Computed properties of HgTlN3O6 (R3)

This crystal was built from CdTlN3O6 (R3) by replacing Cd by Hg.

We optimised the atoms and lattice with plane-wave HSE06 in VASP, keeping the symmetry. For comparison we relaxed it with r2SCAN (VASP) and the machine-learned potential SevenNet-l3i5.

Computing times, on virtual CPUs of a shared AMD EPYC server
Method | k-points | One run
HSE06 (VASP) | 3×3×3 | 6.9 min on 8 CPUs
r2SCAN (VASP) | 5×5×5 | 6.2 min on 1 CPU
SCAN (VASP) | 5×5×5 | 8.2 min on 2 CPUs
mTASK (VASP) | 5×5×5 | 3.3 min on 2 CPUs
DD-RSH-CAM (VASP) | 3×3×3 | 3.5 min on 12 CPUs
HSE06+BSE (VASP) | 5×5×5 | 16 min on 16 CPUs
SevenNet-l3i5 | n/a | under 1 s on 1 CPU
One run is the wall time to compute the 11-atom cell from scratch, at fixed geometry with those k-points, plus any analysis of its bands, orbitals and charges, which differs between methods. One run of DD-RSH-CAM (VASP) leaves out the run for its permittivity. Semilocal runs correct the energies, forces and stresses of HSE06 (VASP) for a coarse k-mesh, and a single run's time leaves them out. The time of a method with +BSE in its name includes its semilocal bands and screening, but not the run whose gap it borrows.

Spin-orbit coupling is left out of the properties listed below, though the crystal holds Hg and Tl. The HSE06 k-mesh is coarse, which can put its gap about 0.05 eV off.

The crystal is trigonal (R3). Its primitive cell in POSCAR format:
HgTlN3O6
1.0
3.9188 2.2625 3.156
-3.9188 2.2625 3.156
0 -4.5251 3.156
N O Hg Tl
3 6 1 1
Direct
0.5003 0.941 0.5471
0.5471 0.5003 0.941
0.941 0.5471 0.5003
0.3134 0.0656 0.5378
0.5378 0.3134 0.0656
0.0656 0.5378 0.3134
0.547 0.6966 0.0506
0.0506 0.547 0.6966
0.6966 0.0506 0.547
0.485 0.485 0.485
0.0011 0.0011 0.0011

Band gap (eV): HSE06 gives 2.68, r2SCAN gives 1.67
Formation energy (eV/atom): HSE06 gives −0.257, r2SCAN gives −0.323, SevenNet-l3i5 gives −0.320
Volume per atom (Å³): HSE06 gives 15.26, r2SCAN gives 14.69, SevenNet-l3i5 gives 16.20
Bulk modulus (GPa): SevenNet-l3i5 gives 15
Harmonic-mean electron mass (m_e): HSE06 gives 0.461, r2SCAN gives 0.537

In HSE06 the gap is indirect; the valence edge is mainly O p and N p. The hybrid DD-RSH-CAM in the program VASP disagrees on the band gap, giving 4.32 eV. Excitons were added by the Bethe-Salpeter equation (HSE06+BSE, in VASP), on r2SCAN bands moved rigidly to the gap of HSE06. In tests, such excitons' binding energies lay 10 to 90% above those of published calculations. The ions are held still. In a polar crystal their screening weakens the real binding, at times severalfold if it is well under 1 eV. HSE06's gap is often 1 to 3 eV too narrow in a wide-gap crystal, and about 1 eV in a thin film, which puts the excitons too low by as much, and an index up to 15% too high. In HSE06+BSE, the lowest direct exciton's binding energy is 1.64 eV and the lowest bright exciton's energy is 2.80 eV. The binding energy counts from the smallest direct gap, and that exciton is dark or weak.

The measured lattice constant a is 7.73 Å (Ozarowski et al., 1985), while HSE06 gives 7.838 Å.

At 0 K, SevenNet-l3i5 finds no imaginary vibration at the zone centre.